Relaxed structures: PtTe2

Films of PtTe2 with (10-10) faces were cut to different thicknesses. Each has the bulk's composition, and bare surfaces. The in-plane lattice was held at the bulk's, and all atoms relaxed.

The (10-10) surface of PtTe2 (P-3m1), 3.5 Å film, relaxed in PBE (VASP):
3
Lattice="4.0861 0 0 0 5.3707 0 0 0 15.3404" pbc="T T F"
Te 0 1.478 6.86
Pt 2.043 0 7.67
Te 0 3.892 8.48

The (10-10) surface of PtTe2 (P-3m1), 7.0 Å film, relaxed in PBE (VASP):
6
Lattice="4.0861 0 0 0 5.3707 0 0 0 18.8509" pbc="T T F"
Te 0 1.406 6.72
Pt 2.043 0.02 7.739
Te 0 3.88 8.552
Te 2.043 1.491 10.299
Pt 0 5.351 11.112
Te 2.043 3.965 12.131

The (10-10) surface of PtTe2 (P-3m1), 10.5 Å film, relaxed in PBE (VASP):
9
Lattice="4.0861 0 0 0 5.3707 0 0 0 22.3615" pbc="T T F"
Te 0 1.536 6.624
Pt 2.043 0.161 7.665
Te 0 3.995 8.457
Te 2.043 1.422 10.202
Pt 0 0 11.181
Te 2.043 3.948 12.159
Te 0 1.375 13.904
Pt 2.043 5.209 14.697
Te 0 3.835 15.738

The (10-10) surface of PtTe2 (P-3m1), 14.0 Å film, relaxed in PBE (VASP):
12
Lattice="4.0861 0 0 0 5.3707 0 0 0 25.8721" pbc="T T F"
Te 0 1.663 6.582
Pt 2.043 0.342 7.662
Te 0 4.227 8.583
Te 2.043 1.553 10.104
Pt 0 0.143 11.144
Te 2.043 4.065 12.165
Te 0 1.306 13.707
Pt 2.043 5.228 14.728
Te 0 3.818 15.768
Te 2.043 1.143 17.289
Pt 0 5.029 18.21
Te 2.043 3.708 19.29
